Relaxed structures: LaNi2Si2

In LaNi2Si2, every La atom was replaced by Ca or Y. Each began in the structure of LaNi2Si2, and the atoms and the lattice relaxed within its symmetry.

CaNi2Si2 (I4/mmm), relaxed in PBEsol (our DFT code):
{"group": "I4/mmm", "cell": {"a": 3.937, "c": 9.604}, "sites": [["Ca", "2a", 0, 0, 0], ["Ni", "4d", 0, 0.5, 0.25], ["Si", "4e", 0, 0, 0.3701]]}

CaNi2Si2 (I4/mmm), relaxed in r2SCAN (our DFT code):
{"group": "I4/mmm", "cell": {"a": 3.958, "c": 9.657}, "sites": [["Ca", "2a", 0, 0, 0], ["Ni", "4d", 0, 0.5, 0.25], ["Si", "4e", 0, 0, 0.3692]]}

CaNi2Si2 (I4/mmm), held on the lattice of LaNi2Si2, relaxed in PBE (Quantum ESPRESSO):
{"group": "I4/mmm", "cell": {"a": 4.123, "c": 9.685}, "sites": [["Ca", "2a", 0, 0, 0], ["Ni", "4d", 0, 0.5, 0.25], ["Si", "4e", 0, 0, 0.3662]]}

CaNi2Si2 (I4/mmm), held on the lattice of LaNi2Si2, relaxed in r2SCAN (our DFT code):
{"group": "I4/mmm", "cell": {"a": 4.101, "c": 9.677}, "sites": [["Ca", "2a", 0, 0, 0], ["Ni", "4d", 0, 0.5, 0.25], ["Si", "4e", 0, 0, 0.3643]]}
